Computed properties of Fe2Zn3 (P-3m1)

This crystal was modelled from Fe2Ga3 (P-3m1) by replacing Ga by Zn.

How was it computed?
We optimised the atoms and lattice with plane-wave r2SCAN in our DFT code, keeping the symmetry. We then ran PBEsol+SOC (VASP) on the result. For comparison we relaxed it with the hybrid HSE06 (our DFT code) and PBEsol (our DFT code).

Computing times, on virtual CPUs of a shared AMD EPYC server
Method | k-points | One run
r2SCAN (our DFT code) | 10×10×8 | 68 s on 1 CPU
PBEsol (our DFT code) | 10×10×8 | 50 s on 1 CPU
PBEsol+SOC (VASP) | 10×10×8 | not given
MS-PBEl (VASP) | 10×10×8 | not given
r2SCAN (our DFT code, second run) | 10×10×8 | 98 s on 2 CPUs
HSE06 (our DFT code) | 8×8×7 | 33 s on 8 CPUs
PBEsol+DMFT (w2dynamics) | 12×12×10 | not given
One run is the wall time to compute the 5-atom cell from scratch, at fixed geometry with those k-points, plus any analysis of its bands, orbitals and charges, which differs between methods. DMFT's k-points and times are for primitive cells, which can have fewer atoms, and one run covers its bands and all the iterations of its loop.

A machine-learned potential finds that this structure, once disturbed, distorts and gains at least 33 meV per atom. r2SCAN tends to overstate a metal's moments. HSE06 tends to make a metal's bands too wide and its moments too large, so a GGA is often nearer to measurement. The density of states is a broadened average over interpolated bands, and can be 20% or more from the value at the Fermi level itself. The spins were started parallel, and another order may lie lower.

Where are the atoms?
The crystal is trigonal (P-3m1). Its primitive cell in extended XYZ format, in Å:
5
Lattice="4.131 0 0 -2.0655 3.5775 0 0 0 4.9741" pbc="T T T"
Fe 0 2.385 0.538
Fe 2.065 1.193 4.436
Zn 0 0 0
Zn 0 2.385 3.079
Zn 2.065 1.193 1.895

What is known of its stability?
At 0 K, r2SCAN finds no imaginary vibration at the zone centre, though PBEsol finds almost no stiffness against one strain. In r2SCAN it is unstable against its elements.

What does the calculation predict?
Property | r2SCAN | HSE06 | PBEsol | PBEsol+SOC
Formation energy (eV/atom) | 0.201 | 0.230 | 0.192 | n/a
Spin moment per atom (μB) | 0.98 | 1.07 | 0.77 | 0.82
Volume per atom (Å³) | 14.70 | 15.76 | 13.90 | n/a
Density of states at E_F (states/eV per atom) | 0.51 | 0.38 | 0.73 | 0.75
Highest phonon at Γ (cm⁻¹) | 279 | 275 | 302 | n/a

It has no band gap in r2SCAN, and the states at the Fermi level are mainly Fe d and Zn p. It has none in HSE06 either. Dynamical mean-field theory (PBEsol+DMFT in w2dynamics; U = 6.6 eV and J = 0.82 eV on Fe d) describes the paramagnet at 600 K. Such results depend on U and J. The paramagnet is a metal whose quasiparticles are damped, so its mass enhancement is rough. It has a mass enhancement of 3.7 and unscreened d moments of up to 1.6 μB.